Trigonal Ca2RuAuO6 from first principles

Ca2RuAuO6 was modelled from Ca2RuAgO6 (R3) by replacing Ag by Au.

PBEsol: plane-wave DFT (VASP), gave the structure
MACE-MPA-0: machine-learned potential, relaxed for itself
r2SCAN: meta-GGA DFT (VASP), at the PBEsol geometry
HLE16: DFT with a GGA for band gaps (VASP), at the PBEsol geometry

Computing times, on virtual CPUs of a shared Intel Xeon server
Method | k-points | One run
PBEsol (VASP) | 6×6×6 | not given
HLE16 (VASP) | 6×6×6 | not given
r2SCAN (VASP) | 6×6×6 | not given
HSE06 (Quantum ESPRESSO) | 3×3×3 | 17 min on 16 CPUs
MACE-MPA-0 | n/a | under 1 s on 1 CPU
PBEsol+DMFT (w2dynamics) | 8×8×8 | not given
One run is the wall time to compute the 10-atom cell from scratch, at fixed geometry with those k-points, plus any analysis of its bands, orbitals and charges, which differs between methods. DMFT's k-points and times are for primitive cells, which can have fewer atoms, and one run covers its bands and all the iterations of its loop.

A machine-learned potential finds that this structure, once disturbed, distorts and gains at least 89 meV per atom. HLE16 is the GGA HCTH with its exchange raised by a quarter and its correlation halved, for band gaps. The spins were started parallel, and another order may lie lower.

The crystal is trigonal (R3). Its primitive cell in extended XYZ format, in Å:
10
Lattice="2.796 1.6143 4.526 -2.796 1.6143 4.526 0 -3.2285 4.526" pbc="T T T"
O -1.505 0.182 5.372
O 0.91 1.212 5.372
O 0.595 -1.394 5.372
O -1.1 -1.277 7.539
O -0.556 1.591 7.539
O 1.655 -0.314 7.539
Ca 0 0 10.354
Ca 0 0 3.549
Ru 0 0 6.652
Au 0 0 13.507

Ca has 6 O at 2.26 to 2.43 Å; Ru has 6 O at 1.90 to 1.98 Å; Au has 6 O at 2.14 to 2.25 Å.

At 0 K, MACE-MPA-0 finds it unstable against strain.

Property | Method and value
Band gap (eV) | PBEsol gives 0.00, r2SCAN gives 0.36, HLE16 gives 0.30
Formation energy (eV/atom) | PBEsol gives −1.610, MACE-MPA-0 gives −1.639
Spin moment per atom (μB) | PBEsol gives 0.10, r2SCAN gives 0.10, HLE16 gives 0.10
Volume per atom (Å³) | PBEsol gives 12.26, MACE-MPA-0 gives 13.24

It has no band gap in PBEsol. Dynamical mean-field theory (PBEsol+DMFT in w2dynamics; U = 4.8 eV and J = 0.62 eV on Ru d; a static U of 8 eV on O p) describes the paramagnet at 600 K. Such results depend on U and J, and some true Mott insulators stay metals. The paramagnet is a metal whose quasiparticles are damped, so its mass enhancement is rough. It has a mass enhancement of 1.8 and unscreened d moments of up to 0.9 μB.